Relaxed structures: Ta4Al3

One point defect at a time was put into Ta4Al3: Ta-on-Al antisite; Ta vacancy (15-fold site); N interstitial. The perfect cell has 28 atoms. Its lattice was held, and the atoms relaxed.

Ta4Al3 (started in P6/mmm), relaxed in PBEsol:
{"group": "Cmmm", "cell": {"a": 5.092, "b": 8.82, "c": 5.092}, "sites": [["Al", "2c", 0, 0.5, 0.5], ["Al", "4f", 0.25, 0.25, 0.5], ["Ta", "4i", 0, 0.3333, 0], ["Ta", "4k", 0, 0, 0.2403]]}

A neutral Ta-on-Al antisite in Ta4Al3 (P6/mmm), 28-atom cell, relaxed in r2SCAN:
{"group": "Fmmm", "cell": {"a": 10.225, "b": 10.235, "c": 17.709}, "sites": [["Al", "4b", 0, 0, 0.5], ["Al", "8d", 0.25, 0, 0.25], ["Al", "16n", 0.1252, 0, 0.3751], ["Al", "16n", 0.1256, 0, 0.127], ["Ta", "4a", 0, 0, 0], ["Ta", "16j", 0.25, 0.25, 0.1678], ["Ta", "16m", 0, 0.1299, 0.2513], ["Ta", "16m", 0, 0.2462, 0.0841], ["Ta", "16o", 0.2485, 0.1288, 0]]}

A neutral Ta-on-Al antisite in Ta4Al3 (P6/mmm), 28-atom cell, relaxed in PBEsol:
{"group": "Fmmm", "cell": {"a": 10.184, "b": 10.185, "c": 17.64}, "sites": [["Al", "4a", 0, 0, 0], ["Al", "8d", 0.25, 0, 0.25], ["Al", "16n", 0.1252, 0, 0.1248], ["Al", "16n", 0.1257, 0, 0.3729], ["Ta", "4b", 0, 0, 0.5], ["Ta", "16j", 0.25, 0.25, 0.1679], ["Ta", "16m", 0, 0.13, 0.2487], ["Ta", "16m", 0, 0.2461, 0.416], ["Ta", "16o", 0.2483, 0.1289, 0.5]]}

A neutral Ta vacancy (15-fold site) in Ta4Al3 (P6/mmm), 28-atom cell, relaxed in r2SCAN:
{"group": "Fmm2", "cell": {"a": 10.225, "b": 10.235, "c": 17.709}, "sites": [["Al", "8b", 0.25, 0.25, 0.4997], ["Al", "8c", 0, 0.2467, 0.2494], ["Al", "16e", 0.1248, 0.2487, 0.125], ["Al", "16e", 0.126, 0.2485, 0.3754], ["Ta", "4a", 0, 0, 0.1657], ["Ta", "4a", 0, 0, 0.3355], ["Ta", "4a", 0, 0, 0.6707], ["Ta", "8c", 0, 0.1193, 0.0014], ["Ta", "8c", 0, 0.1212, 0.4995], ["Ta", "8d", 0.2449, 0, 0.9153], ["Ta", "8d", 0.2453, 0, 0.5824], ["Ta", "16e", 0.2485, 0.1198, 0.2495]]}

A neutral Ta vacancy (15-fold site) in Ta4Al3 (P6/mmm), 28-atom cell, relaxed in PBEsol:
{"group": "Fmm2", "cell": {"a": 10.184, "b": 10.185, "c": 17.64}, "sites": [["Al", "8b", 0.25, 0.25, 0.4997], ["Al", "8c", 0, 0.2476, 0.2494], ["Al", "16e", 0.1248, 0.2489, 0.125], ["Al", "16e", 0.1259, 0.2494, 0.3753], ["Ta", "4a", 0, 0, 0.1659], ["Ta", "4a", 0, 0, 0.3355], ["Ta", "4a", 0, 0, 0.6701], ["Ta", "8c", 0, 0.1193, 0.0016], ["Ta", "8c", 0, 0.1211, 0.4994], ["Ta", "8d", 0.2457, 0, 0.5823], ["Ta", "8d", 0.246, 0, 0.9155], ["Ta", "16e", 0.248, 0.1198, 0.2495]]}

A neutral N interstitial in Ta4Al3 (P6/mmm), 28-atom cell, relaxed in r2SCAN:
29
Lattice="-5.1123 0 -5.1173 5.1123 0 -5.1173 5.1123 -8.8547 0" pbc="T T T"
Ta 5.074 -8.832 -8.983
Ta 2.506 -4.297 -8.983
Al 3.79 -6.565 -8.123
Al 7.603 -8.785 -7.63
Al -0.023 -4.345 -7.63
Al 3.783 -2.152 -7.62
Al -1.315 -2.123 -7.62
Al 1.234 -2.137 -7.585
Ta 4.941 -8.547 -6.359
Ta 2.639 -4.582 -6.359
N 3.79 -6.565 -6.261
Ta 7.562 -7.326 -5.185
Ta 0.018 -5.804 -5.185
Ta 5.091 -2.863 -5.069
Ta -0.04 -2.845 -5.066
Ta -2.623 -1.411 -5.069
Ta 2.508 -1.429 -5.066
Ta 2.429 -7.371 -5.008
Ta 5.152 -5.758 -5.008
Ta 5.067 -8.852 -3.879
Ta 2.513 -4.278 -3.879
Al 7.592 -8.805 -2.632
Al 3.79 -6.565 -2.583
Al 6.313 -6.593 -2.618
Al 1.267 -6.537 -2.618
Al -0.012 -4.325 -2.632
Al 1.234 -2.137 -2.518
Ta 5.042 -8.766 -1.232
Ta 2.538 -4.364 -1.232

A neutral N interstitial in Ta4Al3 (P6/mmm), 28-atom cell, relaxed in PBEsol:
29
Lattice="-5.0922 0 -5.0923 5.0922 0 -5.0923 5.0922 -8.82 0" pbc="T T T"
Ta 5.052 -8.802 -8.941
Ta 2.499 -4.276 -8.941
Al 3.775 -6.539 -8.107
Al 7.572 -8.751 -7.593
Al -0.022 -4.327 -7.593
Al -1.31 -2.114 -7.579
Al 3.768 -2.144 -7.579
Al 1.229 -2.129 -7.542
Ta 4.917 -8.5 -6.326
Ta 2.634 -4.578 -6.326
N 3.775 -6.539 -6.237
Ta 7.529 -7.303 -5.163
Ta 0.022 -5.775 -5.163
Ta 2.414 -7.348 -4.985
Ta 5.136 -5.73 -4.985
Ta -0.04 -2.834 -5.04
Ta 5.072 -2.844 -5.04
Ta -2.614 -1.414 -5.04
Ta 2.498 -1.424 -5.04
Ta 5.046 -8.817 -3.863
Ta 2.505 -4.261 -3.863
Al 7.563 -8.767 -2.612
Al 6.291 -6.568 -2.602
Al 1.259 -6.51 -2.602
Al 3.775 -6.539 -2.571
Al -0.013 -4.311 -2.612
Al 1.229 -2.129 -2.504
Ta 5.022 -8.731 -1.225
Ta 2.528 -4.347 -1.225
